Relaxed structures: Ni2RuAl4

In Ni2RuAl4, every Ni atom was replaced by Co, Rh or Pt. Each began in the structure of Ni2RuAl4, and the atoms and the lattice relaxed within its symmetry.

Ni2RuAl4 (R3m), relaxed in r2SCAN+rVV10:
{"group": "R3m", "cell": {"a": 2.754, "c": 42.74}, "sites": [["Al", "3a", 0, 0, 0.5761], ["Al", "3a", 0, 0, 0.7174], ["Al", "3a", 0, 0, 0.8549], ["Al", "3a", 0, 0, 0.9963], ["Ni", "3a", 0, 0, 0.2861], ["Ni", "3a", 0, 0, 0.4274], ["Ru", "3a", 0, 0, 0.1417]]}

Co2RuAl4 (R3m), spin-polarized, relaxed in PBEsol:
{"group": "R3m", "cell": {"a": 2.739, "c": 42.876}, "sites": [["Al", "3a", 0, 0, 0.0043], ["Al", "3a", 0, 0, 0.1451], ["Al", "3a", 0, 0, 0.2822], ["Al", "3a", 0, 0, 0.4232], ["Co", "3a", 0, 0, 0.5716], ["Co", "3a", 0, 0, 0.7138], ["Ru", "3a", 0, 0, 0.8597]]}

Co2RuAl4 (R3m), spin-polarized, relaxed in r2SCAN+rVV10:
{"group": "R3m", "cell": {"a": 2.747, "c": 43.28}, "sites": [["Al", "3a", 0, 0, 0.5763], ["Al", "3a", 0, 0, 0.7167], ["Al", "3a", 0, 0, 0.8553], ["Al", "3a", 0, 0, 0.9955], ["Co", "3a", 0, 0, 0.2859], ["Co", "3a", 0, 0, 0.4287], ["Ru", "3a", 0, 0, 0.1416]]}

Rh2RuAl4 (R3m), relaxed in PBEsol:
{"group": "R3m", "cell": {"a": 2.812, "c": 43.946}, "sites": [["Al", "3a", 0, 0, 0.5749], ["Al", "3a", 0, 0, 0.7166], ["Al", "3a", 0, 0, 0.8549], ["Al", "3a", 0, 0, 0.9969], ["Rh", "3a", 0, 0, 0.2859], ["Rh", "3a", 0, 0, 0.4278], ["Ru", "3a", 0, 0, 0.1429]]}

Rh2RuAl4 (R3m), relaxed in r2SCAN+rVV10:
{"group": "R3m", "cell": {"a": 2.809, "c": 43.969}, "sites": [["Al", "3a", 0, 0, 0.5748], ["Al", "3a", 0, 0, 0.7165], ["Al", "3a", 0, 0, 0.855], ["Al", "3a", 0, 0, 0.997], ["Rh", "3a", 0, 0, 0.2859], ["Rh", "3a", 0, 0, 0.4277], ["Ru", "3a", 0, 0, 0.1431]]}

Pt2RuAl4 (R3m), relaxed in PBEsol:
{"group": "R3m", "cell": {"a": 2.863, "c": 43.977}, "sites": [["Al", "3a", 0, 0, 0.5736], ["Al", "3a", 0, 0, 0.716], ["Al", "3a", 0, 0, 0.8545], ["Al", "3a", 0, 0, 0.9983], ["Pt", "3a", 0, 0, 0.2861], ["Pt", "3a", 0, 0, 0.4267], ["Ru", "3a", 0, 0, 0.1447]]}

Pt2RuAl4 (R3m), relaxed in r2SCAN+rVV10:
{"group": "R3m", "cell": {"a": 2.86, "c": 43.991}, "sites": [["Al", "3a", 0, 0, 0.5736], ["Al", "3a", 0, 0, 0.7159], ["Al", "3a", 0, 0, 0.8546], ["Al", "3a", 0, 0, 0.9984], ["Pt", "3a", 0, 0, 0.2861], ["Pt", "3a", 0, 0, 0.4265], ["Ru", "3a", 0, 0, 0.1449]]}

Pt2RuAl4 (R3m), held on the lattice of Ni2RuAl4, relaxed in r2SCAN:
{"group": "R3m", "cell": {"a": 2.761, "c": 42.803}, "sites": [["Al", "3a", 0, 0, 0.5728], ["Al", "3a", 0, 0, 0.7149], ["Al", "3a", 0, 0, 0.856], ["Al", "3a", 0, 0, 0.9988], ["Pt", "3a", 0, 0, 0.2859], ["Pt", "3a", 0, 0, 0.4263], ["Ru", "3a", 0, 0, 0.1453]]}

Pt2RuAl4 (R3m), held on the lattice of Ni2RuAl4, relaxed in PBEsol:
{"group": "R3m", "cell": {"a": 2.761, "c": 42.724}, "sites": [["Al", "3a", 0, 0, 0.0012], ["Al", "3a", 0, 0, 0.1441], ["Al", "3a", 0, 0, 0.285], ["Al", "3a", 0, 0, 0.4272], ["Pt", "3a", 0, 0, 0.5734], ["Pt", "3a", 0, 0, 0.7141], ["Ru", "3a", 0, 0, 0.855]]}

Pt2RuAl4 (R3m), held on the lattice of Ni2RuAl4, relaxed in r2SCAN+rVV10:
{"group": "R3m", "cell": {"a": 2.754, "c": 42.74}, "sites": [["Al", "3a", 0, 0, 0.0012], ["Al", "3a", 0, 0, 0.144], ["Al", "3a", 0, 0, 0.2851], ["Al", "3a", 0, 0, 0.4272], ["Pt", "3a", 0, 0, 0.5736], ["Pt", "3a", 0, 0, 0.7141], ["Ru", "3a", 0, 0, 0.8548]]}
